Sn3Ge2Pb7 (P3m1)

This crystal was derived from Sn3Ge2Si7 (P3m1; itself made from Si by substitution) by replacing Si by Pb.

How was it computed?
Structure relaxed by r2SCAN in our DFT code. Also run on that structure: the hybrid HSE06 (VASP). Relaxed separately: PBEsol (our DFT code) and the machine-learned potential PET-OMat-S.

Computing times, on virtual CPUs of a shared AMD EPYC server
Method | k-points | One run
r2SCAN (our DFT code) | 8×8×2 | 2.3 min on 1 CPU
r2SCAN (GPAW) | 8×8×2 | not given
PBEsol (our DFT code) | 8×8×2 | 1.7 min on 1 CPU
revTPSS (VASP) | 8×8×2 | not given
mTASK (VASP) | 8×8×2 | not given
HSE12+SOC (our DFT code) | 4×4×1 | 5.3 min on 8 CPUs
HSE06 (VASP) | 8×8×2 | not given
PET-OMat-S | n/a | under 1 s on 1 CPU
One run is the wall time to compute the 12-atom cell from scratch, at fixed geometry with those k-points, plus any analysis of its bands, orbitals and charges, which differs between methods. HSE06 (VASP) takes its exact exchange from every second k-point along each axis.

A machine-learned potential finds that this structure, once disturbed, distorts and gains at least 69 meV per atom. HSE06 tends to make a metal's bands too wide and its moments too large, so a GGA is often nearer to measurement. The density of states is a broadened average over interpolated bands, and can be 20% or more from the value at the Fermi level itself.

What does the calculation predict?
Method | Formation energy (eV/atom) | Volume per atom (Å³) | Density of states within 0.4 eV of E_F (states/eV per atom)
r2SCAN | 0.174 | 36.98 | 0.22
HSE06 | n/a | n/a | 0.17
PBEsol | 0.250 | 36.44 | 0.25
PET-OMat-S | 0.222 | 38.43 | n/a

It has no band gap in r2SCAN, and the states at the Fermi level are mainly Pb p and Sn p. It has none in HSE06 either.

What is known of its stability?
At 0 K, PET-OMat-S finds a vibration that is very soft or unstable. In r2SCAN it is unstable against its elements.

Where are the atoms?
The crystal is trigonal (P3m1). Its primitive cell in extended XYZ format, in Å:
12
Lattice="4.6895 0 0 -2.3447 4.0612 0 0 0 23.3006" pbc="T T T"
Pb 0 0 20.292
Pb 0 2.707 21.495
Pb 0 0 17.294
Pb 2.345 1.354 13.308
Pb 0 2.707 9.738
Pb 2.345 1.354 5.18
Pb 2.345 1.354 2.158
Ge 0 2.707 12.479
Ge 0 0 6.013
Sn 2.345 1.354 16.252
Sn 0 0 8.664
Sn 0 2.707 1.106